Relaxed structures: ZrPbO4

In ZrPbO4, every Pb atom was replaced by Ge or Sn. Each began in the structure of ZrPbO4, and the atoms and the lattice relaxed within its symmetry.

ZrPbO4 (I41md), relaxed in LDA (VASP):
{"group": "I4_1md", "cell": {"a": 6.88, "c": 6.672}, "sites": [["O", "8b", 0, 0.303, 0.2566], ["O", "8b", 0, 0.3079, 0.7395], ["Pb", "4a", 0, 0, 0.7502], ["Zr", "4a", 0, 0, 0.2432]]}

ZrPbO4 (I41md), relaxed in MS1 (VASP):
{"group": "I4_1md", "cell": {"a": 6.984, "c": 6.734}, "sites": [["O", "8b", 0, 0.3027, 0.2575], ["O", "8b", 0, 0.3079, 0.7393], ["Pb", "4a", 0, 0, 0.7498], ["Zr", "4a", 0, 0, 0.2423]]}

ZrGeO4 (I41md), unstable to distortion according to a learned potential, relaxed in PBEsol (our DFT code):
{"group": "I4_1md", "cell": {"a": 6.56, "c": 6.203}, "sites": [["Ge", "4a", 0, 0, 0.753], ["O", "8b", 0, 0.3065, 0.7678], ["O", "8b", 0, 0.3093, 0.2246], ["Zr", "4a", 0, 0, 0.2478]]}

ZrGeO4 (I41md), unstable to distortion according to a learned potential, relaxed in r2SCAN (our DFT code):
{"group": "I4_1md", "cell": {"a": 6.562, "c": 6.199}, "sites": [["Ge", "4a", 0, 0, 0.7529], ["O", "8b", 0, 0.3065, 0.7693], ["O", "8b", 0, 0.3096, 0.2231], ["Zr", "4a", 0, 0, 0.2479]]}

ZrGeO4 (I41md), unstable to distortion according to a learned potential, relaxed in LDA (VASP):
{"group": "I4_1md", "cell": {"a": 6.505, "c": 6.178}, "sites": [["Ge", "4a", 0, 0, 0.7529], ["O", "8b", 0, 0.3056, 0.7682], ["O", "8b", 0, 0.3095, 0.2241], ["Zr", "4a", 0, 0, 0.2482]]}

ZrGeO4 (I41md), unstable to distortion according to a learned potential, relaxed in MS1 (VASP):
{"group": "I4_1md", "cell": {"a": 6.596, "c": 6.209}, "sites": [["Ge", "4a", 0, 0, 0.7555], ["O", "8b", 0, 0.3074, 0.7682], ["O", "8b", 0, 0.3094, 0.2225], ["Zr", "4a", 0, 0, 0.2488]]}

ZrSnO4 (I41md), relaxed in LDA (VASP):
{"group": "I4_1md", "cell": {"a": 6.755, "c": 6.452}, "sites": [["O", "8b", 0, 0.3051, 0.7505], ["O", "8b", 0, 0.3055, 0.2448], ["Sn", "4a", 0, 0, 0.7494], ["Zr", "4a", 0, 0, 0.2457]]}

ZrSnO4 (I41md), relaxed in MS1 (VASP):
{"group": "I4_1md", "cell": {"a": 6.836, "c": 6.497}, "sites": [["O", "8b", 0, 0.305, 0.751], ["O", "8b", 0, 0.3055, 0.2444], ["Sn", "4a", 0, 0, 0.7493], ["Zr", "4a", 0, 0, 0.2454]]}

ZrGeO4 (I41md), held on the lattice of ZrPbO4, relaxed in HSE06 (our DFT code):
{"group": "I4_1md", "cell": {"a": 6.92, "c": 6.66}, "sites": [["Ge", "4a", 0, 0, 0.7549], ["O", "8b", 0, 0.3131, 0.2242], ["O", "8b", 0, 0.3187, 0.7681], ["Zr", "4a", 0, 0, 0.2462]]}

ZrGeO4 (I41md), held on the lattice of ZrPbO4, relaxed in PBEsol (our DFT code):
{"group": "I4_1md", "cell": {"a": 6.934, "c": 6.703}, "sites": [["Ge", "4a", 0, 0, 0.7568], ["O", "8b", 0, 0.3123, 0.2265], ["O", "8b", 0, 0.3172, 0.7648], ["Zr", "4a", 0, 0, 0.2463]]}

ZrGeO4 (I41md), held on the lattice of ZrPbO4, relaxed in r2SCAN (our DFT code):
{"group": "I4_1md", "cell": {"a": 6.94, "c": 6.71}, "sites": [["Ge", "4a", 0, 0, 0.7569], ["O", "8b", 0, 0.3125, 0.2238], ["O", "8b", 0, 0.3176, 0.7669], ["Zr", "4a", 0, 0, 0.2473]]}

ZrGeO4 (I41md), held on the lattice of ZrPbO4, relaxed in LDA (VASP):
{"group": "I4_1md", "cell": {"a": 6.881, "c": 6.671}, "sites": [["Ge", "4a", 0, 0, 0.757], ["O", "8b", 0, 0.3123, 0.2259], ["O", "8b", 0, 0.3162, 0.7651], ["Zr", "4a", 0, 0, 0.2465]]}

ZrGeO4 (I41md), held on the lattice of ZrPbO4, relaxed in MS1 (VASP):
{"group": "I4_1md", "cell": {"a": 6.984, "c": 6.735}, "sites": [["Ge", "4a", 0, 0, 0.7586], ["O", "8b", 0, 0.3125, 0.2256], ["O", "8b", 0, 0.3173, 0.764], ["Zr", "4a", 0, 0, 0.2478]]}
